Relaxed structures: SrPd2P2

In SrPd2P2, a fraction x of the Sr atoms was replaced by Ca. Every composition used one cell of 10 atoms with 2 of these sites, and the atoms and the lattice relaxed.

SrPd2P2 (Fmmm), relaxed in PBEsol (VASP):
{"group": "Fmmm", "cell": {"a": 5.947, "b": 5.951, "c": 9.702}, "sites": [["P", "8i", 0, 0, 0.3844], ["Pd", "8f", 0.25, 0.25, 0.25], ["Sr", "4a", 0, 0, 0]]}

SrPd2P2 (Fmmm), relaxed in LDA (GPAW):
{"group": "Fmmm", "cell": {"a": 5.905, "b": 5.908, "c": 9.631}, "sites": [["P", "8i", 0, 0, 0.3843], ["Pd", "8f", 0.25, 0.25, 0.25], ["Sr", "4a", 0, 0, 0]]}

SrPd2P2 (Fmmm), relaxed in AM05 (SIESTA):
{"group": "Fmmm", "cell": {"a": 5.961, "b": 5.964, "c": 9.698}, "sites": [["P", "8i", 0, 0, 0.3844], ["Pd", "8f", 0.25, 0.25, 0.25], ["Sr", "4a", 0, 0, 0]]}

SrCaPd4P4 (Cmmm), relaxed in LDA (GPAW):
{"group": "Cmmm", "cell": {"a": 5.845, "b": 9.572, "c": 5.855}, "sites": [["Ca", "2a", 0, 0, 0], ["P", "4i", 0, 0.3858, 0], ["P", "4j", 0, 0.1151, 0.5], ["Pd", "8m", 0.25, 0.25, 0.2465], ["Sr", "2c", 0, 0.5, 0.5]]}

SrCaPd4P4 (Cmmm), relaxed in AM05 (SIESTA):
{"group": "Cmmm", "cell": {"a": 5.898, "b": 9.641, "c": 5.91}, "sites": [["Ca", "2a", 0, 0, 0], ["P", "4i", 0, 0.3859, 0], ["P", "4j", 0, 0.115, 0.5], ["Pd", "8m", 0.25, 0.25, 0.2466], ["Sr", "2c", 0, 0.5, 0.5]]}

CaPd2P2 (Fmmm), relaxed in PBEsol (VASP):
{"group": "Fmmm", "cell": {"a": 5.819, "b": 5.834, "c": 9.606}, "sites": [["Ca", "4a", 0, 0, 0], ["P", "8i", 0, 0, 0.3867], ["Pd", "8f", 0.25, 0.25, 0.25]]}

CaPd2P2 (Fmmm), relaxed in LDA (GPAW):
{"group": "Fmmm", "cell": {"a": 5.779, "b": 5.783, "c": 9.539}, "sites": [["Ca", "4a", 0, 0, 0], ["P", "8i", 0, 0, 0.3866], ["Pd", "8f", 0.25, 0.25, 0.25]]}

CaPd2P2 (Fmmm), relaxed in AM05 (SIESTA):
{"group": "Fmmm", "cell": {"a": 5.829, "b": 5.837, "c": 9.608}, "sites": [["Ca", "4a", 0, 0, 0], ["P", "8i", 0, 0, 0.3867], ["Pd", "8f", 0.25, 0.25, 0.25]]}
